Relaxed structures: SiO2

In SiO2, a fraction x of the Si atoms was replaced by Ge. Every composition used one cell of 12 atoms with 4 of these sites, and the atoms and the lattice relaxed.

Si3GeO8 (P-4m2), unstable to distortion according to a learned potential, relaxed in PBEsol (VASP):
{"group": "P-4m2", "cell": {"a": 5.337, "c": 7.582}, "sites": [["Ge", "1a", 0, 0, 0], ["O", "4j", 0, 0.2563, 0.8645], ["O", "4k", 0.2495, 0.5, 0.6197], ["Si", "1c", 0.5, 0.5, 0.5], ["Si", "2g", 0, 0.5, 0.7403]]}

SiGe3O8 (P-4m2), unstable to distortion according to a learned potential, relaxed in PBEsol (VASP):
{"group": "P-4m2", "cell": {"a": 5.516, "c": 7.826}, "sites": [["Ge", "1c", 0.5, 0.5, 0.5], ["Ge", "2g", 0, 0.5, 0.7599], ["O", "4j", 0, 0.2419, 0.8836], ["O", "4k", 0.2509, 0.5, 0.6309], ["Si", "1a", 0, 0, 0]]}

GeO2 (I41/amd), relaxed in PBEsol (VASP):
{"group": "I4_1/amd", "origin": 2, "cell": {"a": 5.614, "c": 7.936}, "sites": [["Ge", "4a", 0, 0.25, 0.875], ["O", "8c", 0, 0, 0]]}
